Crystal record: ZrHf3Si4 (Pmmm)

ZrHf3Si4 was built from ZrTi3Si4 (Pmm2; itself made from TiSi by substitution) by replacing Ti by Hf.

The geometry is from PBEsol (VASP, 450 eV cutoff) under symmetry constraints. Values from the machine-learned potential PET-OMat-S follow a separate relaxation.

Computing times, on virtual CPUs of a shared server
Method | k-points | One run
PBEsol (VASP) | 11×5×9 | 2.9 min on 1 CPU
PET-OMat-S | n/a | under 1 s on 1 CPU
One run is the wall time to compute the 8-atom cell from scratch, at fixed geometry with those k-points, plus any analysis of its bands, orbitals and charges, which differs between methods.

A machine-learned potential finds that this structure, once disturbed, distorts and gains at least 139 meV per atom. The density of states is a broadened average over interpolated bands, and can be 20% or more from the value at the Fermi level itself.

The crystal is orthorhombic (Pmmm). Its primitive cell in POSCAR format:
ZrHf3Si4
1.0
3.8611 0 0
0 7.6459 0
0 0 4.6394
Si Hf Zr
4 3 1
Direct
0 0.7511 0.5508
0 0.2489 0.5508
0.5 0.2486 0.0508
0.5 0.7514 0.0508
0.5 0.5 0.5508
0.5 0 0.5508
0 0 0.0508
0 0.5 0.0508

Formation energy (eV/atom): PBEsol gives −0.565, PET-OMat-S gives −0.479
Volume per atom (Å³): PBEsol gives 17.12, PET-OMat-S gives 17.89
Density of states at E_F (states/eV per atom): PBEsol gives 0.43

It has no band gap in PBEsol.

At 0 K, PET-OMat-S finds it unstable, with imaginary vibration at the zone centre (down to 48i cm⁻¹).